Computed properties of Nb4Se7S (R3m)

This crystal was built from NbSe2 (R3m) by replacing 12.5% of the Se by S in an ordered pattern.

Structure relaxed by r2SCAN+D3(BJ) in our DFT code. Also run on that structure: LDA (GPAW). Relaxed separately: the hybrid HSE06+D3(BJ) (our DFT code) and rVV10 (our DFT code).

Computing times, on virtual CPUs of a shared AMD EPYC server
Method | k-points | One run
r2SCAN+D3(BJ) (our DFT code) | 6×6×6 | 2.2 min on 1 CPU
rVV10 (our DFT code) | 6×6×6 | 82 s on 1 CPU
LDA (GPAW) | 6×6×6 | not given
r2SCAN+D3(BJ)-ATM (our DFT code) | 6×6×6 | 78 s on 1 CPU
HSE06+D3(BJ) (our DFT code) | 6×6×6 | 65 s on 12 CPUs
One run is the wall time to compute the 12-atom cell from scratch, at fixed geometry with those k-points, plus any analysis of its bands, orbitals and charges, which differs between methods.

The formation energy's elemental references include the S8 molecule. HSE06+D3(BJ) (our DFT code): In tests on layered crystals, this functional made a layer's own lattice about 1% too small, and put the layers about 3% too close. HSE06+D3(BJ) tends to make a metal's bands too wide and its moments too large, so a GGA is often nearer to measurement. The density of states is a broadened average over interpolated bands, and can be 20% or more from the value at the Fermi level itself.

The crystal is trigonal, R3m (No. 160, hexagonal axes), with a = 6.901 Å, c = 19.011 Å. Its sites are S 3a (0, 0, 0.2496); Se 9b (0.5008, 0.0017, 0.2544), 9b (0.5007, 0.0013, 0.0819), 3a (0, 0, 0.0763); Nb 9b (0.3177, 0.1589, 0.1687), 3a (0, 0, 0.5017).

At 0 K, r2SCAN+D3(BJ) finds no imaginary vibration at the zone centre.

Property | r2SCAN+D3(BJ) | HSE06+D3(BJ) | rVV10 | LDA
Formation energy (eV/atom) | −1.026 | −1.009 | −0.847 | n/a
Volume per atom (Å³) | 21.78 | 20.08 | 22.53 | n/a
Bulk modulus (GPa) | n/a | n/a | 46 | n/a
Density of states within 0.4 eV of E_F (states/eV per atom) | 0.66 | 0.53 | 0.73 | 0.72
Shear modulus (GPa) | n/a | n/a | 19 | n/a

It has no band gap in r2SCAN+D3(BJ), and the states at the Fermi level are mainly Nb d. It has none in HSE06+D3(BJ) either.